Crystal record: LaYSe4 (C2/m)

This crystal was built from LaO2 (C2/m) by replacing O by Se, then replacing 50% of the La by Y in an ordered pattern.

Our DFT code relaxed the cell in PBEsol, with our DFT code's soft PAW datasets, plane waves to 420 eV, Gaussian smearing of 0.02 eV. A copy was also relaxed with the hybrid HSE06 (our DFT code), the machine-learned potential PET-OMAD-S+D3(BJ) and MS1 (VASP).

Computing times, on virtual CPUs of a shared AMD EPYC server
Method | k-points | One run
PBEsol (our DFT code) | 5×3×5 | 69 s on 1 CPU
MS1 (VASP) | 5×3×5 | not given
r2SCAN (our DFT code) | 5×3×5 | 59 s on 1 CPU
HISS (our DFT code) | 4×2×4 | 2.3 min on 2 CPUs
HSE06 (our DFT code) | 4×2×4 | 2.2 min on 2 CPUs
HSE06 (VASP) | 3×2×3 | not given
PET-OMAD-S+D3(BJ) | n/a | under 1 s on 1 CPU
One run is the wall time to compute the 12-atom cell from scratch, at fixed geometry with those k-points, plus any analysis of its bands, orbitals and charges, which differs between methods. Semilocal runs correct the energies, forces and stresses of HISS (our DFT code) and HSE06 (our DFT code) for a coarse k-mesh, and a single run's time leaves them out.

The cell's proportions changed by 32% as it relaxed. MS1 is a meta-GGA “made simple”, with one fitted parameter. MS1 typically makes a semiconductor's gap 0.6 eV too narrow. The HSE06 k-mesh is coarse, which can put its gap about 0.05 eV off.

Monoclinic, C2/m (No. 12), with a = 17.051 Å, b = 4.662 Å, c = 9.322 Å, β = 117.2°
Se 4i (0.1681, 0, 0.038), 4i (0.3295, 0, 0.475), 4i (0.0210, 0, 0.640), 4i (0.5337, 0, 0.144)
Y 4i (0.1422, 0, 0.319)
La 4i (0.3622, 0, 0.183)

La has 7 Se at 2.95 to 3.11 Å; Y has 7 Se at 2.84 to 2.98 Å.

At 0 K, PBEsol finds no imaginary vibration at the zone centre.

Property | PBEsol | HSE06 | PET-OMAD-S+D3(BJ) | MS1
Band gap (eV) | 1.37 | 2.39 | n/a | 2.01
Formation energy (eV/atom) | −1.613 | −1.839 | −1.537 | −1.744
Volume per atom (Å³) | 27.47 | 28.41 | 26.32 | 28.84
Mean static permittivity | 14.2 | n/a | n/a | n/a
Bulk modulus (GPa) | 60 | 58 | 58 | n/a
Harmonic-mean electron mass (m_e) | 0.396 | 0.434 | n/a | 0.607

In PBEsol the gap is nearly direct in this ordered cell; the valence edge is mainly Se p; the conduction edge is mainly Se p, La d and Y d. r2SCAN in our DFT code disagrees on the harmonic-mean electron mass, giving 0.905 m_e.